CaPd2Zn2 (I4/mmm)

This crystal was derived from CaCu2Zn2 (I4/mmm) by replacing Cu by Pd.

Method
Our DFT code relaxed the cell in r2SCAN, with our DFT code's soft PAW datasets, plane waves to 500 eV, Gaussian smearing of 0.1 eV. A copy was also relaxed with the hybrid HSE06 (our DFT code).

Computing times, on virtual CPUs of a shared AMD EPYC server
Method | k-points | One run
r2SCAN (our DFT code) | 9×9×9 | 44 s on 1 CPU
r2SCAN+SOC (our DFT code) | 9×9×9 | 97 s on 1 CPU
HSE06 (our DFT code) | 7×7×7 | 35 s on 4 CPUs
HSE12 (our DFT code) | 7×7×7 | 37 s on 4 CPUs
One run is the wall time to compute the 5-atom cell from scratch, at fixed geometry with those k-points, plus any analysis of its bands, orbitals and charges, which differs between methods.

The plasma energy is the unscreened one, from the bands' slopes on the Fermi surface, which was sampled on a fine grid of its own, and not on the k-mesh. It is not the plasmon's energy, which is shifted by transitions between bands. Among metals that have been measured, Drude fits to optical data mostly come within 10% of such values for simple and noble metals. They are up to about 40% lower for transition metals and their compounds, and lower still for strongly correlated ones. The mean over directions is a root mean square. The resistivity is only the part that phonons cause in a perfect, ordered crystal, by the Boltzmann equation with harmonic phonons and no thermal expansion. In tests, half of 74 compounds measured 1.1 to 2 times r2SCAN's value, or 1.2 to 2.1 times PBEsol's, in part from their defects. A quarter measured more, carbides often several times as much, and a few about a third less than was computed. The mean over directions is the inverse of the mean conductivity, and is near a polycrystal's value. HSE06 tends to make a metal's bands too wide and its moments too large, so a GGA is often nearer to measurement.

Structure
The crystal is tetragonal (I4/mmm). Its primitive cell in extended XYZ format, in Å:
5
Lattice="0 -4.0944 0 -4.0944 0 0 2.0472 -2.0472 -5.5731" pbc="T T T"
Ca 0 0 0
Pd -2.047 -2.047 -1.311
Pd 0 -4.094 -4.262
Zn -2.047 -4.094 -2.787
Zn 0 -2.047 -2.787

Properties
Property | r2SCAN | HSE06
Formation energy (eV/atom) | −0.561 | −0.633
Volume per atom (Å³) | 18.69 | 19.14
Resistivity from phonons at 300 K (mean over directions), in μΩ cm | 10.6 | n/a
Drude plasma energy (mean over directions), in eV | 5.22 | n/a

It has no band gap in r2SCAN. It has none in HSE06 or HSE12 either. VdW-DF2 in the program VASP disagrees on the volume per atom, giving 20.90 Å³.

Stability
At 0 K, r2SCAN finds no imaginary vibration in a supercell of 320 atoms.